Relaxed structures: LiGdSe2

Films of LiGdSe2 with (11-20) faces were cut to different thicknesses. Each has the bulk's composition, and bare surfaces. Indices refer to the conventional cell of the ordered crystal (R-3m). On the cubic axes of the simpler crystal in which Li and Gd aren't told apart, (11-20) is of the type {110}. The in-plane lattice was held at the bulk's, and all atoms relaxed.

The (11-20) surface of LiGdSe2 (R-3m), 4.1 Å film, spin-polarized, relaxed in PBEsol:
8
Lattice="6.7838 0 0 -2.4243 6.5924 0 0 0 15.0277" pbc="T T F"
Se 1.051 1.7 6.39
Se 3.309 4.892 6.39
Gd -1.212 3.296 6.841
Li 3.392 0 7.067
Li 2.18 3.296 7.96
Gd 0 0 8.187
Se 4.521 1.596 8.638
Se -0.161 4.996 8.638

The (11-20) surface of LiGdSe2 (R-3m), 6.1 Å film, spin-polarized, relaxed in PBEsol:
12
Lattice="6.7838 0 0 -2.4243 6.5924 0 0 0 17.0553" pbc="T T F"
Se 1.015 1.699 6.469
Se 3.345 4.893 6.469
Gd -1.212 3.296 6.607
Li 3.392 0 6.852
Gd 0 0 8.528
Se 4.411 1.666 8.528
Li 2.18 3.296 8.528
Se -0.051 4.926 8.528
Li 3.392 0 10.204
Gd -1.212 3.296 10.449
Se 1.015 1.699 10.587
Se 3.345 4.893 10.587

The (11-20) surface of LiGdSe2 (R-3m), 8.1 Å film, spin-polarized, relaxed in PBEsol:
16
Lattice="6.7838 0 0 -2.4243 6.5924 0 0 0 19.083" pbc="T T F"
Se 1.035 1.701 6.414
Se 3.325 4.891 6.414
Gd -1.212 3.296 6.697
Li 3.392 0 6.959
Li 2.18 3.296 8.146
Gd 0 0 8.337
Se 4.443 1.665 8.56
Se -0.083 4.927 8.56
Se 1.129 1.631 10.523
Se 3.23 4.961 10.523
Gd -1.212 3.296 10.746
Li 3.392 0 10.937
Li 2.18 3.296 12.124
Gd 0 0 12.386
Se 4.537 1.595 12.669
Se -0.178 4.997 12.669
